Relaxed structures from a DFT study of interstitial As in Si2ON2 (Cmc21)

They can include metastable forms and reference structures, such as a clean host or a free molecule. Learned potentials proposed many of the starting structures, and made any amorphous part.

A periodic cell (AsN32O16Si32, charge +1), relaxed in HSE06:
81
Lattice="8.8846 -5.5009 0 -8.8846 -5.5009 0 0 -5.5009 -9.712" pbc="T T T"
O 4.375 -12.65 -9.451
O -0.003 -9.798 -9.483
O -0.004 -15.597 -9.399
O -4.396 -12.665 -9.44
As -0.241 -13.437 -9.076
N -2.257 -14.365 -8.965
N 2.348 -14.414 -8.951
N -2.538 -8.964 -8.956
N 2.52 -8.956 -8.953
N -6.853 -11.713 -8.935
N -1.841 -11.714 -8.94
N 1.849 -11.697 -8.93
N 6.831 -11.709 -8.942
Si -6.106 -9.073 -7.275
Si -2.944 -9.072 -7.281
Si 2.952 -9.065 -7.288
Si 6.129 -9.056 -7.271
Si -1.58 -6.359 -7.283
Si 1.579 -6.361 -7.276
Si -1.545 -11.78 -7.203
Si 1.582 -11.769 -7.212
O 4.548 -9.349 -7.187
O -4.526 -9.368 -7.111
O -0.003 -6.714 -7.123
O 0.018 -11.762 -6.779
N -2.425 -13.068 -6.501
N 2.425 -13.079 -6.506
N -6.989 -10.337 -6.526
N -2.072 -10.309 -6.499
N 2.11 -10.31 -6.486
N 6.995 -10.329 -6.536
N -2.532 -7.571 -6.531
N 2.533 -7.575 -6.521
Si -1.572 -10.151 -4.86
Si 1.585 -10.153 -4.854
Si -2.9 -7.42 -4.859
Si -1.566 -4.672 -4.851
Si -6.044 -7.423 -4.843
Si 2.891 -7.42 -4.847
Si 6.035 -7.417 -4.84
Si 1.564 -4.678 -4.847
O 0.005 -9.801 -4.675
O -4.471 -7.107 -4.624
O 4.465 -7.102 -4.619
O -0.002 -4.366 -4.572
N -1.924 -11.672 -4.099
N 1.923 -11.675 -4.092
N -6.401 -8.934 -4.092
N -2.5 -8.92 -4.097
N 2.497 -8.918 -4.081
N 6.39 -8.933 -4.095
N -1.987 -6.169 -4.118
N 1.977 -6.175 -4.102
Si -1.586 -6.319 -2.462
Si -2.881 -9.081 -2.443
Si 2.856 -9.078 -2.42
Si 7.311 -6.355 -2.437
Si -7.32 -6.35 -2.428
Si 1.567 -6.324 -2.446
Si -2.892 -3.589 -2.43
Si 2.872 -3.592 -2.427
O -0.013 -6.608 -2.278
O -4.442 -9.417 -2.17
O 4.424 -9.403 -2.163
O -0.006 -12.17 -2.15
N -1.955 -10.335 -1.687
N 1.939 -10.338 -1.67
N -6.373 -7.579 -1.668
N -2.525 -7.555 -1.709
N 2.462 -7.573 -1.668
N 6.361 -7.578 -1.671
N -1.971 -4.832 -1.663
N 1.953 -4.833 -1.659
Si -2.847 -7.402 -0.049
Si 2.805 -7.424 -0.002
Si -7.268 -4.763 -0.007
Si 7.28 -4.792 -0.039
Si 1.562 -4.658 0.001
Si -1.561 -4.644 -0.011
Si -2.939 -1.963 -0.007
Si 2.905 -1.96 -0.003

A periodic cell (AsN32O16Si32, net moment 1 μB), relaxed in HSE06:
81
Lattice="8.8846 -5.5009 0 -8.8846 -5.5009 0 0 -5.5009 -9.712" pbc="T T T"
O -0.004 -15.347 -9.489
O -4.467 -12.572 -9.502
O 4.459 -12.572 -9.502
O -0.004 -9.882 -9.479
N -2.614 -14.475 -9.028
N 2.604 -14.475 -9.029
N -6.962 -11.688 -8.972
N -1.991 -11.669 -8.967
N 1.982 -11.669 -8.966
N 6.952 -11.689 -8.973
N -2.49 -8.921 -8.965
N 2.481 -8.921 -8.966
As -0.005 -13.815 -7.823
Si -1.631 -11.851 -7.289
Si 1.622 -11.852 -7.288
Si -6.013 -9.061 -7.312
Si -2.881 -9.075 -7.295
Si 2.872 -9.075 -7.296
Si 6.004 -9.062 -7.311
Si -1.585 -6.322 -7.292
Si 1.575 -6.323 -7.291
O -4.446 -9.399 -7.065
O 4.436 -9.397 -7.063
O -0.005 -6.605 -7.046
O -0.005 -11.965 -6.829
N -2.617 -13.037 -6.521
N 2.608 -13.037 -6.52
N -6.894 -10.33 -6.534
N -1.982 -10.323 -6.546
N 1.974 -10.323 -6.547
N 6.884 -10.33 -6.533
N -2.495 -7.569 -6.537
N 2.485 -7.569 -6.535
Si -1.579 -10.182 -4.885
Si 1.57 -10.183 -4.886
Si -2.844 -7.42 -4.859
Si 2.835 -7.419 -4.858
Si -1.582 -4.66 -4.872
Si 1.573 -4.661 -4.873
Si -5.965 -7.416 -4.845
Si 5.956 -7.416 -4.846
O -0.004 -4.314 -4.67
O -0.004 -9.877 -4.641
O -4.404 -7.098 -4.55
O 4.395 -7.098 -4.551
N -1.974 -11.682 -4.12
N 1.965 -11.682 -4.119
N -6.383 -8.929 -4.112
N -2.474 -8.93 -4.112
N 2.465 -8.93 -4.114
N 6.373 -8.929 -4.111
N -1.914 -6.176 -4.114
N 1.905 -6.175 -4.113
Si -2.871 -9.078 -2.45
Si 2.861 -9.077 -2.452
Si -7.316 -6.339 -2.459
Si 7.306 -6.338 -2.46
Si -1.571 -6.324 -2.437
Si 1.562 -6.324 -2.436
Si -2.879 -3.581 -2.44
Si 2.87 -3.581 -2.441
O -0.005 -12.154 -2.226
O -4.441 -9.4 -2.205
O 4.431 -9.4 -2.206
O -0.005 -6.647 -2.165
N -1.944 -10.328 -1.702
N 1.935 -10.328 -1.703
N -6.402 -7.575 -1.688
N -2.499 -7.569 -1.693
N 2.491 -7.569 -1.692
N 6.393 -7.575 -1.689
N -1.955 -4.819 -1.682
N 1.946 -4.819 -1.683
Si -2.903 -7.422 -0.029
Si 2.895 -7.421 -0.028
Si -7.269 -4.686 -0.033
Si -1.583 -4.671 -0.01
Si 1.575 -4.671 -0.01
Si 7.26 -4.685 -0.033
Si -2.862 -1.924 -0.019
Si 2.853 -1.923 -0.019

A periodic cell (AsN32O16Si32, charge -1), relaxed in HSE06:
81
Lattice="8.8846 -5.5009 0 -8.8846 -5.5009 0 0 -5.5009 -9.712" pbc="T T T"
O -0.005 -15.279 -9.556
O -4.489 -12.595 -9.523
O 4.481 -12.597 -9.523
O -0.004 -9.93 -9.489
N -2.579 -14.444 -9.002
N 2.569 -14.444 -9.002
N -6.975 -11.663 -8.975
N 6.965 -11.663 -8.976
N -2.064 -11.631 -8.97
N 2.056 -11.631 -8.969
N -2.446 -8.898 -8.976
N 2.438 -8.899 -8.977
As -0.006 -13.71 -7.675
Si -1.523 -11.946 -7.308
Si 1.515 -11.947 -7.308
Si -5.974 -9.065 -7.299
Si -2.832 -9.107 -7.311
Si 2.823 -9.106 -7.311
Si 5.965 -9.064 -7.299
Si -1.592 -6.311 -7.29
Si 1.581 -6.312 -7.29
O -4.404 -9.42 -7.104
O 4.394 -9.416 -7.1
O -0.005 -6.556 -7.038
N -1.927 -10.352 -6.58
N 1.919 -10.353 -6.58
N -2.656 -13.041 -6.529
N 2.649 -13.042 -6.529
N -6.825 -10.352 -6.517
N 6.816 -10.352 -6.517
N -2.47 -7.59 -6.545
N 2.459 -7.59 -6.544
O -0.004 -11.976 -6.425
Si -1.56 -10.204 -4.913
Si 1.551 -10.205 -4.914
Si -5.959 -7.417 -4.86
Si -2.835 -7.434 -4.87
Si 2.826 -7.434 -4.87
Si 5.95 -7.417 -4.861
Si -1.588 -4.667 -4.881
Si 1.579 -4.667 -4.881
O -0.004 -4.349 -4.679
O -0.004 -9.859 -4.586
O -4.393 -7.114 -4.549
O 4.384 -7.114 -4.55
N -2 -11.678 -4.118
N 1.991 -11.679 -4.117
N -6.393 -8.925 -4.115
N -2.472 -8.947 -4.131
N 2.463 -8.948 -4.131
N 6.384 -8.925 -4.114
N -1.916 -6.184 -4.116
N 1.907 -6.184 -4.115
Si -2.876 -9.074 -2.466
Si 2.866 -9.074 -2.467
Si -7.311 -6.319 -2.467
Si 7.301 -6.319 -2.467
Si -1.572 -6.326 -2.44
Si 1.563 -6.326 -2.439
Si -2.866 -3.573 -2.447
Si 2.857 -3.573 -2.448
O -0.005 -12.116 -2.242
O -4.451 -9.384 -2.219
O 4.441 -9.385 -2.219
O -0.005 -6.651 -2.17
N -1.969 -10.321 -1.697
N 1.959 -10.322 -1.697
N -6.425 -7.572 -1.692
N -2.506 -7.568 -1.698
N 2.497 -7.569 -1.697
N 6.415 -7.571 -1.693
N -1.949 -4.814 -1.696
N 1.941 -4.815 -1.696
Si -2.911 -7.403 -0.025
Si 2.902 -7.403 -0.025
Si -7.288 -4.652 -0.033
Si -1.59 -4.683 -0.014
Si 1.582 -4.683 -0.014
Si 7.278 -4.651 -0.032
Si -2.834 -1.912 -0.023
Si 2.825 -1.912 -0.023

A periodic cell (AsN32O16Si32, charge -2, net moment 1 μB), relaxed in HSE06:
81
Lattice="8.8846 -5.5009 0 -8.8846 -5.5009 0 0 -5.5009 -9.712" pbc="T T T"
Si -2.807 -12.897 -9.699
Si 2.873 -12.896 -9.698
Si -7.262 -10.149 -9.71
Si -1.55 -10.13 -9.693
Si 1.615 -10.13 -9.694
Si 7.328 -10.149 -9.709
O 0.033 -15.374 -9.489
O -4.386 -12.609 -9.5
O 4.452 -12.609 -9.5
O 0.033 -9.834 -9.473
N -6.801 -11.622 -8.966
N 6.867 -11.622 -8.967
N -2.431 -14.388 -8.935
N 2.496 -14.388 -8.936
N -1.925 -11.635 -8.93
N 1.991 -11.635 -8.929
N -2.449 -8.879 -8.929
N 2.515 -8.879 -8.93
O 0.033 -6.774 -7.523
Si -1.547 -11.791 -7.264
Si 1.612 -11.792 -7.264
Si -6.003 -9.061 -7.264
Si 6.068 -9.062 -7.263
Si -2.828 -9.025 -7.258
Si 2.893 -9.025 -7.259
Si -1.507 -6.309 -7.318
Si 1.573 -6.309 -7.318
O 0.032 -12.062 -7.057
O -4.408 -9.322 -7.053
O 4.473 -9.323 -7.052
N -6.905 -10.318 -6.562
N 6.97 -10.318 -6.562
N -2.441 -13.045 -6.527
N 2.505 -13.046 -6.527
N -1.933 -10.289 -6.503
N 1.998 -10.289 -6.504
N -2.407 -7.54 -6.497
N 2.473 -7.539 -6.496
O 0.031 -5.747 -5.262
Si -1.321 -4.786 -4.9
Si 1.384 -4.787 -4.901
Si -1.554 -10.139 -4.831
Si 1.619 -10.14 -4.832
Si -6.006 -7.436 -4.85
Si -2.856 -7.368 -4.838
Si 2.921 -7.367 -4.837
Si 6.071 -7.436 -4.849
O -4.437 -7.07 -4.694
O 4.502 -7.071 -4.689
O 0.033 -9.837 -4.611
N -1.94 -11.641 -4.076
N 2.005 -11.641 -4.075
N -6.243 -8.967 -4.139
N 6.308 -8.968 -4.138
N -2.472 -8.889 -4.084
N 2.537 -8.89 -4.085
N -2.093 -6.111 -4.008
N 2.157 -6.11 -4.008
As 0.032 -3.174 -4.011
Si -2.836 -3.559 -2.459
Si 2.901 -3.559 -2.46
Si -2.839 -9.027 -2.411
Si 2.904 -9.026 -2.412
Si -7.276 -6.286 -2.409
Si -1.558 -6.264 -2.42
Si 1.623 -6.264 -2.42
Si 7.341 -6.285 -2.409
O 0.032 -6.555 -2.218
O 0.032 -11.914 -2.051
O -4.406 -9.313 -2.137
O 4.471 -9.312 -2.136
N -1.958 -10.285 -1.66
N 2.023 -10.285 -1.662
N -6.377 -7.553 -1.672
N 6.443 -7.553 -1.673
N -2.407 -7.548 -1.64
N 2.473 -7.547 -1.639
N -1.977 -4.796 -1.617
N 2.042 -4.796 -1.618
Si -2.853 -1.894 -0.013
Si 2.919 -1.893 -0.012

A periodic cell (AsN32O16Si32, charge -3), relaxed in HSE06:
81
Lattice="8.8846 -5.5009 0 -8.8846 -5.5009 0 0 -5.5009 -9.712" pbc="T T T"
Si -2.871 -12.876 -9.697
Si 2.839 -12.905 -9.691
Si -7.347 -10.143 -9.71
Si 1.593 -10.145 -9.687
Si 7.26 -10.141 -9.689
Si -2.87 -7.401 -9.694
Si 2.834 -7.377 -9.695
O -0.044 -15.361 -9.48
O -4.461 -12.595 -9.498
O 0.013 -9.867 -9.478
O 4.427 -12.629 -9.449
N -2.39 -8.865 -8.953
N -2.499 -14.377 -8.914
N 2.363 -14.369 -8.949
N -6.924 -11.624 -8.913
N -1.999 -11.622 -8.916
N 1.968 -11.635 -8.923
N 6.886 -11.632 -8.926
N 2.463 -8.878 -8.913
O -4.456 -9.514 -7.585
Si 1.559 -11.811 -7.251
Si -5.982 -9.045 -7.293
Si -2.928 -9.046 -7.302
Si -1.596 -6.307 -7.251
Si -1.625 -11.771 -7.247
Si 2.84 -9.052 -7.243
Si 6.007 -9.05 -7.244
Si 1.59 -6.27 -7.243
O -0.042 -12.054 -7.068
O 4.424 -9.324 -7.055
O 0.006 -6.547 -7.062
N -2.472 -7.573 -6.554
N 2.433 -13.075 -6.549
N -2.505 -13.043 -6.486
N -6.846 -10.304 -6.478
N -2.064 -10.3 -6.482
N 1.937 -10.298 -6.51
N 6.91 -10.296 -6.51
N 2.465 -7.545 -6.483
O -4.467 -8.478 -5.342
Si -5.822 -7.497 -4.885
Si -3.107 -7.504 -4.893
Si 1.512 -10.197 -4.828
Si -1.597 -10.103 -4.832
Si 2.829 -7.403 -4.806
Si 6.019 -7.402 -4.808
Si -1.546 -4.694 -4.829
Si 1.562 -4.603 -4.83
O 0.003 -4.199 -4.762
O -0.036 -9.703 -4.75
O 4.424 -7.111 -4.577
N 1.579 -11.723 -4.127
N -1.946 -11.639 -4.067
N 2.433 -8.906 -4.059
N 6.418 -8.903 -4.061
N -1.613 -6.217 -4.128
N 1.909 -6.14 -4.064
N -6.544 -8.867 -3.998
N -2.38 -8.868 -4.002
As -4.461 -5.992 -4.018
Si -7.401 -6.302 -2.458
Si -1.518 -6.3 -2.461
Si 2.853 -9.057 -2.401
Si -2.876 -8.983 -2.409
Si 1.578 -6.274 -2.379
Si 7.271 -6.27 -2.382
Si -2.885 -3.554 -2.402
Si 2.839 -3.484 -2.407
O -4.46 -9.264 -2.154
O -0.07 -12.061 -2.004
O 4.426 -9.21 -2.039
O 0.034 -6.565 -2.003
N 1.929 -10.3 -1.659
N 2.479 -7.535 -1.653
N 6.371 -7.532 -1.657
N -1.958 -4.796 -1.661
N -2.041 -10.283 -1.626
N -6.509 -7.533 -1.609
N -2.414 -7.53 -1.612
N 2.008 -4.786 -1.624
Si -1.568 -4.643 0

A periodic cell (AsN32O16Si32, charge +3), relaxed in DD-RSH-CAM:
81
Lattice="8.8846 -5.5009 0 -8.8846 -5.5009 0 0 -5.5009 -9.712" pbc="T T T"
O 0.003 -9.864 -9.551
O 0.002 -15.489 -9.498
O -4.405 -12.612 -9.473
O 4.411 -12.611 -9.471
As 0 -12.705 -9.437
N -1.759 -11.738 -9.047
N 1.762 -11.739 -9.046
N -2.406 -14.419 -8.939
N 2.41 -14.42 -8.942
N -6.873 -11.689 -8.927
N 6.878 -11.688 -8.928
N -2.503 -8.931 -8.947
N 2.508 -8.931 -8.948
O 0.003 -12.227 -7.347
Si -6.015 -9.098 -7.276
Si -2.871 -9.053 -7.272
Si 2.876 -9.053 -7.272
Si 6.02 -9.099 -7.273
Si -1.568 -6.325 -7.271
Si 1.573 -6.325 -7.27
Si -1.621 -11.825 -7.238
Si 1.628 -11.825 -7.237
O -4.44 -9.351 -7.099
O 4.445 -9.352 -7.099
O 0.002 -6.59 -7.093
N -2.489 -13.075 -6.529
N 2.494 -13.076 -6.527
N -6.911 -10.33 -6.504
N -1.956 -10.334 -6.543
N 1.962 -10.334 -6.543
N 6.916 -10.331 -6.502
N -2.446 -7.585 -6.507
N 2.451 -7.586 -6.506
Si -1.574 -10.195 -4.849
Si 1.578 -10.196 -4.849
Si -5.969 -7.427 -4.845
Si -2.831 -7.434 -4.845
Si 2.836 -7.433 -4.845
Si 5.974 -7.427 -4.846
Si -1.561 -4.664 -4.843
Si 1.566 -4.666 -4.844
O 0.002 -9.959 -4.687
O -4.401 -7.143 -4.639
O 4.406 -7.143 -4.639
O 0.003 -4.358 -4.622
N -1.989 -11.687 -4.103
N 1.993 -11.688 -4.101
N -6.38 -8.929 -4.104
N -2.443 -8.934 -4.096
N 2.447 -8.934 -4.097
N 6.385 -8.928 -4.103
N -1.898 -6.19 -4.071
N 1.903 -6.19 -4.07
Si -2.839 -9.107 -2.446
Si 2.844 -9.107 -2.447
Si -7.312 -6.345 -2.439
Si -1.603 -6.294 -2.408
Si 1.609 -6.295 -2.407
Si 7.317 -6.345 -2.44
Si -2.911 -3.546 -2.449
Si 2.916 -3.546 -2.449
O 0.002 -12.129 -2.241
O -4.409 -9.316 -2.197
O 4.413 -9.318 -2.199
O 0.002 -6.522 -1.876
N -1.964 -10.352 -1.666
N 1.969 -10.351 -1.666
N -6.397 -7.578 -1.656
N -2.413 -7.606 -1.662
N 2.419 -7.606 -1.659
N 6.401 -7.577 -1.657
N -2.019 -4.806 -1.673
N 2.025 -4.807 -1.674
Si -1.576 -4.564 -0.061
Si 1.582 -4.565 -0.061
Si -2.899 -7.502 -0.046
Si 2.904 -7.501 -0.044
Si -7.303 -4.739 -0.008
Si 7.307 -4.737 -0.008
Si -2.89 -1.915 -0.003
Si 2.895 -1.914 -0.002

A periodic cell (AsN32O16Si32, charge +2, net moment 1 μB), relaxed in DD-RSH-CAM:
81
Lattice="8.8846 -5.5009 0 -8.8846 -5.5009 0 0 -5.5009 -9.712" pbc="T T T"
O 0.015 -15.452 -9.519
O -4.424 -12.707 -9.497
O 4.451 -12.701 -9.478
O -0.009 -9.905 -9.522
As 0.345 -13.509 -9.098
N 2.207 -14.333 -8.969
N -2.463 -8.932 -8.951
N -2.369 -14.405 -8.943
N -6.857 -11.705 -8.94
N -1.956 -11.679 -8.939
N 1.89 -11.729 -8.944
N 6.896 -11.693 -8.945
N 2.472 -8.954 -8.949
Si 6.061 -9.06 -7.275
Si -6.088 -9.043 -7.255
Si -2.913 -9.048 -7.303
Si 2.908 -9.044 -7.288
Si -1.581 -6.33 -7.273
Si 1.575 -6.335 -7.272
Si -1.619 -11.762 -7.249
Si 1.585 -11.744 -7.204
O -4.518 -9.295 -7.246
O 4.483 -9.313 -7.138
O 0 -6.606 -7.125
O -0.01 -11.912 -7.022
N -2.429 -13.072 -6.514
N 2.419 -13.059 -6.509
N -6.95 -10.313 -6.534
N -2.074 -10.302 -6.498
N 2.043 -10.288 -6.496
N 6.931 -10.326 -6.521
N -2.496 -7.57 -6.527
N 2.489 -7.563 -6.522
Si -1.59 -10.159 -4.854
Si -2.877 -7.423 -4.857
Si 2.887 -7.415 -4.859
Si 6.032 -7.424 -4.853
Si -1.577 -4.678 -4.851
Si 1.56 -4.671 -4.852
Si 1.571 -10.152 -4.847
Si -6.024 -7.419 -4.843
O -0.007 -9.892 -4.699
O -4.454 -7.162 -4.664
O 4.457 -7.158 -4.657
O -0.005 -4.411 -4.633
N -1.965 -11.666 -4.096
N 1.965 -11.663 -4.1
N -6.425 -8.919 -4.098
N -2.466 -8.908 -4.085
N 2.461 -8.904 -4.091
N 6.423 -8.92 -4.094
N -1.986 -6.172 -4.097
N 1.989 -6.162 -4.106
Si 2.89 -9.065 -2.455
Si -7.307 -6.347 -2.451
Si 1.574 -6.308 -2.459
Si -2.867 -9.062 -2.435
Si -1.576 -6.316 -2.443
Si 7.315 -6.325 -2.444
Si -2.858 -3.573 -2.437
Si 2.879 -3.58 -2.442
O 0.006 -12.067 -2.196
O -4.436 -9.334 -2.214
O 4.449 -9.323 -2.204
O 0.005 -6.575 -2.228
N -1.985 -10.333 -1.67
N 2.014 -10.344 -1.688
N -6.419 -7.591 -1.67
N -2.438 -7.581 -1.659
N 2.47 -7.57 -1.679
N 6.428 -7.578 -1.671
N -1.986 -4.834 -1.664
N 1.998 -4.84 -1.66
Si 2.917 -7.372 -0.062
Si -7.257 -4.816 -0.065
Si -2.853 -7.425 -0.01
Si -1.584 -4.677 -0.012
Si 1.549 -4.656 -0.024
Si 7.234 -4.735 -0.02
Si -2.841 -1.956 -0.017
Si 2.896 -1.978 -0.02

A periodic cell (AsN32O16Si32, charge +1), relaxed in DD-RSH-CAM:
81
Lattice="8.8846 -5.5009 0 -8.8846 -5.5009 0 0 -5.5009 -9.712" pbc="T T T"
Si 2.824 -12.936 -9.706
Si 1.575 -10.179 -9.706
Si 2.878 -7.464 -9.709
O -0.008 -15.578 -9.451
O -4.42 -12.707 -9.477
O 4.398 -12.71 -9.486
O 0.003 -9.884 -9.515
As -0.312 -13.463 -9.067
N -2.261 -14.367 -8.963
N 2.363 -14.421 -8.941
N -6.859 -11.705 -8.926
N -1.889 -11.722 -8.927
N 1.922 -11.687 -8.914
N 6.832 -11.707 -8.934
N -2.492 -8.961 -8.939
N 2.481 -8.946 -8.938
Si -6.084 -9.062 -7.272
Si -2.922 -9.065 -7.274
Si 2.935 -9.052 -7.283
Si 6.112 -9.045 -7.262
Si -1.58 -6.345 -7.276
Si 1.582 -6.344 -7.268
Si -1.546 -11.774 -7.201
Si 1.597 -11.759 -7.215
O 4.533 -9.281 -7.205
O -4.503 -9.302 -7.127
O -0.001 -6.628 -7.129
O 0.024 -11.736 -6.868
N -2.399 -13.07 -6.489
N 2.404 -13.082 -6.496
N -6.935 -10.339 -6.513
N -2.08 -10.317 -6.484
N 2.123 -10.309 -6.473
N 6.945 -10.331 -6.525
N -2.49 -7.577 -6.518
N 2.495 -7.578 -6.506
Si -1.575 -10.161 -4.85
Si -2.893 -7.43 -4.856
Si 1.589 -10.161 -4.846
Si -6.045 -7.432 -4.84
Si 2.884 -7.429 -4.841
Si 6.034 -7.429 -4.837
Si -1.57 -4.683 -4.85
Si 1.571 -4.689 -4.846
O 0.005 -9.876 -4.688
O -4.468 -7.176 -4.657
O 4.461 -7.174 -4.651
O -0.001 -4.434 -4.626
N -1.962 -11.669 -4.088
N 1.962 -11.668 -4.078
N -6.439 -8.927 -4.08
N -2.469 -8.916 -4.084
N 2.463 -8.912 -4.066
N 6.428 -8.928 -4.081
N -2.013 -6.167 -4.105
N 2.003 -6.17 -4.085
Si -1.588 -6.316 -2.457
Si -2.888 -9.073 -2.442
Si 2.857 -9.067 -2.414
Si -7.315 -6.335 -2.424
Si 1.57 -6.32 -2.436
Si 7.307 -6.346 -2.436
Si -2.882 -3.583 -2.426
Si 2.859 -3.582 -2.425
O -0.013 -6.551 -2.292
O -0.006 -12.096 -2.188
O -4.452 -9.356 -2.209
O 4.43 -9.341 -2.203
N -1.997 -10.344 -1.675
N 1.975 -10.341 -1.655
N -6.416 -7.586 -1.653
N -2.511 -7.559 -1.704
N 2.438 -7.578 -1.651
N 6.406 -7.589 -1.656
N -2.001 -4.844 -1.648
N 1.982 -4.839 -1.648
Si -2.874 -7.408 -0.055
Si -7.266 -4.753 0
Si 7.276 -4.798 -0.041
Si -1.559 -4.665 -0.007
Si -2.916 -1.976 -0.003

A periodic cell (AsN32O16Si32, net moment 1 μB), relaxed in DD-RSH-CAM:
81
Lattice="8.8846 -5.5009 0 -8.8846 -5.5009 0 0 -5.5009 -9.712" pbc="T T T"
O -0.005 -15.393 -9.498
O -4.476 -12.638 -9.538
O 4.467 -12.638 -9.538
O -0.004 -9.962 -9.514
N -2.6 -14.478 -9.019
N 2.591 -14.477 -9.017
N -6.934 -11.682 -8.958
N -2.032 -11.67 -8.953
N 2.024 -11.67 -8.954
N 6.926 -11.681 -8.957
N -2.445 -8.916 -8.953
N 2.437 -8.915 -8.951
As -0.003 -13.793 -7.843
Si -1.643 -11.834 -7.286
Si 1.633 -11.835 -7.288
Si -6.003 -9.054 -7.307
Si -2.864 -9.063 -7.293
Si 2.854 -9.064 -7.292
Si 5.994 -9.053 -7.309
Si -1.587 -6.309 -7.284
Si 1.576 -6.308 -7.286
O -4.431 -9.328 -7.094
O 4.422 -9.326 -7.092
O -0.005 -6.532 -7.076
O -0.005 -11.953 -6.921
N -2.582 -13.043 -6.51
N 2.572 -13.042 -6.511
N -6.857 -10.331 -6.523
N -2.004 -10.324 -6.525
N 1.994 -10.326 -6.525
N 6.846 -10.33 -6.524
N -2.452 -7.576 -6.518
N 2.441 -7.576 -6.519
Si -1.582 -10.194 -4.872
Si 1.573 -10.193 -4.871
Si -2.839 -7.428 -4.852
Si 2.83 -7.429 -4.854
Si -1.585 -4.669 -4.874
Si 1.576 -4.668 -4.872
Si -5.97 -7.428 -4.846
Si 5.961 -7.428 -4.845
O -0.004 -9.948 -4.672
O -0.004 -4.383 -4.704
O -4.405 -7.167 -4.59
O 4.396 -7.167 -4.59
N -2.009 -11.678 -4.102
N 2.001 -11.678 -4.103
N -6.418 -8.921 -4.098
N -2.438 -8.923 -4.097
N 2.429 -8.922 -4.095
N 6.41 -8.922 -4.098
N -1.953 -6.165 -4.098
N 1.945 -6.166 -4.099
Si -7.313 -6.328 -2.453
Si 7.304 -6.328 -2.452
Si -2.865 -9.067 -2.445
Si 2.856 -9.068 -2.443
Si -1.577 -6.313 -2.432
Si 1.567 -6.312 -2.434
Si -2.875 -3.571 -2.438
Si 2.866 -3.572 -2.437
O -0.005 -12.086 -2.259
O -4.441 -9.331 -2.242
O 4.432 -9.331 -2.242
O -0.005 -6.576 -2.206
N -1.976 -10.333 -1.688
N 1.966 -10.334 -1.686
N -6.442 -7.584 -1.675
N -2.467 -7.574 -1.678
N 2.457 -7.573 -1.679
N 6.432 -7.585 -1.674
N -1.993 -4.826 -1.667
N 1.984 -4.826 -1.666
Si -2.91 -7.436 -0.026
Si 2.901 -7.437 -0.028
Si -7.271 -4.69 -0.025
Si -1.587 -4.688 -0.006
Si 1.579 -4.687 -0.004
Si 7.261 -4.691 -0.027
Si -2.849 -1.932 -0.014
Si 2.84 -1.933 -0.015

A periodic cell (AsN32O16Si32, charge -1), relaxed in DD-RSH-CAM:
81
Lattice="8.8846 -5.5009 0 -8.8846 -5.5009 0 0 -5.5009 -9.712" pbc="T T T"
O -0.004 -15.352 -9.573
O -4.493 -12.663 -9.557
O 4.484 -12.664 -9.558
O -0.004 -10.008 -9.518
N -2.56 -14.447 -8.995
N 2.55 -14.447 -8.995
N -6.942 -11.662 -8.962
N 6.933 -11.661 -8.962
N -2.107 -11.624 -8.954
N 2.098 -11.624 -8.955
N -2.41 -8.896 -8.96
N 2.402 -8.895 -8.96
As -0.003 -13.691 -7.707
Si -1.546 -11.928 -7.31
Si 1.538 -11.928 -7.311
Si -5.977 -9.06 -7.298
Si -2.829 -9.091 -7.305
Si 2.82 -9.092 -7.304
Si 5.968 -9.06 -7.298
Si -1.592 -6.301 -7.285
Si 1.581 -6.301 -7.285
O -4.403 -9.353 -7.131
O 4.393 -9.35 -7.128
O -0.005 -6.502 -7.07
N -1.965 -10.354 -6.559
N 1.956 -10.356 -6.559
N -2.622 -13.051 -6.516
N 2.614 -13.051 -6.516
O -0.004 -11.928 -6.53
N -6.803 -10.354 -6.506
N 6.792 -10.354 -6.506
N -2.439 -7.59 -6.528
N 2.428 -7.59 -6.528
Si -1.567 -10.208 -4.903
Si 1.559 -10.208 -4.903
Si -5.967 -7.427 -4.858
Si -2.836 -7.441 -4.863
Si 2.827 -7.442 -4.864
Si 5.958 -7.427 -4.858
Si -1.589 -4.676 -4.878
Si 1.579 -4.676 -4.878
O -0.004 -4.419 -4.697
O -0.004 -9.918 -4.623
O -4.399 -7.176 -4.582
O 4.39 -7.176 -4.583
N -2.022 -11.674 -4.106
N 2.013 -11.675 -4.106
N -6.426 -8.919 -4.102
N -2.443 -8.938 -4.113
N 2.434 -8.938 -4.112
N 6.418 -8.919 -4.103
N -1.956 -6.176 -4.101
N 1.948 -6.176 -4.101
Si -2.873 -9.064 -2.458
Si 2.863 -9.064 -2.458
Si -7.31 -6.309 -2.461
Si 7.3 -6.309 -2.461
Si -1.577 -6.315 -2.436
Si 1.568 -6.315 -2.437
Si -2.862 -3.563 -2.445
Si 2.853 -3.563 -2.444
O -0.005 -12.053 -2.271
O -4.452 -9.319 -2.251
O 4.443 -9.319 -2.252
O -0.005 -6.584 -2.211
N -1.998 -10.326 -1.684
N 1.988 -10.326 -1.684
N -6.459 -7.576 -1.681
N -2.472 -7.573 -1.681
N 2.462 -7.573 -1.682
N 6.449 -7.577 -1.68
N -1.984 -4.82 -1.68
N 1.975 -4.821 -1.68
Si -2.913 -7.417 -0.021
Si 2.904 -7.417 -0.022
Si -7.287 -4.663 -0.027
Si -1.595 -4.695 -0.009
Si 1.587 -4.694 -0.008
Si 7.277 -4.664 -0.027
Si -2.828 -1.924 -0.018
Si 2.819 -1.924 -0.019
